Crystal record: Al4AsP3 (P3m1)

Al4AsP3 was modelled from Al4AsSb3 (P3m1; itself made from AlSb by substitution) by replacing Sb by P.

How was it computed?
VASP relaxed the cell in PBEsol, with PBE PAW potentials (Al, P, As), a 520 eV cutoff, Gaussian smearing of 0.1 eV. That geometry also served for G0W0@PBE (VASP).

Computing times, on virtual CPUs of a shared Intel Xeon server
Method | k-points | One run
PBEsol (VASP) | 7×7×2 | not given
r2SCAN+D3(BJ) (GPAW) | 7×7×2 | 2.1 min on 2 CPUs
HSE06@PBE (GPAW) | 4×4×1 | 31 s on 1 CPU
G0W0@PBE (VASP) | 3×3×1 | not given
One run is the wall time to compute the 8-atom cell from scratch, at fixed geometry with those k-points, plus any analysis of its bands, orbitals and charges, which differs between methods.

The G0W0@PBE k-mesh misses a band edge, which was reached by a step of 0.33 eV along the PBEsol bands. The formation energy's elemental references include orthorhombic P. The thermal expansion is from quasi-harmonic theory to first order, for the perfect crystal. Against 85 measured crystals, PBEsol's mean coefficient was typically 8% off in insulators and 12% in metals, mostly too low, and one time in ten a quarter off or more. The phonons were computed in supercells, with k-meshes of their own. The learned potential's expansion is only a rough guide: typically 10% off PBEsol's, and at times a third or more.

What does the calculation predict?
Band gap (eV): PBEsol gives 1.55, G0W0@PBE gives 2.40
Formation energy (eV/atom): PBEsol gives −0.530
Volume per atom (Å³): PBEsol gives 21.06
Mean linear thermal expansion coefficient at 300 K (10⁻⁶/K): PBEsol gives 2.80

In PBEsol the gap is indirect; the valence edge is mainly As p and P p; the conduction edge is mainly Al s and Al p. r2SCAN+D3(BJ) in the program GPAW disagrees on the formation energy, giving −0.690 eV/atom.

What is known of its stability?
At 0 K, PBEsol finds no imaginary vibration at the zone centre.

Where are the atoms?
data_Al4AsP3
_symmetry_space_group_name_H-M 'P3m1'
_symmetry_Int_Tables_number 156
_cell_length_a 3.898
_cell_length_b 3.898
_cell_length_c 12.8
_cell_angle_alpha 90
_cell_angle_beta 90
_cell_angle_gamma 120
loop_
_atom_site_label
_atom_site_fract_x
_atom_site_fract_y
_atom_site_fract_z
Al1 0.3333 0.6667 0.2519
Al2 0 0 0.0059
Al3 0.3333 0.6667 0.7443
Al4 0 0 0.4983
As1 0.3333 0.6667 0.9365
P1 0.3333 0.6667 0.4377
P2 0 0 0.1914
P3 0 0 0.6842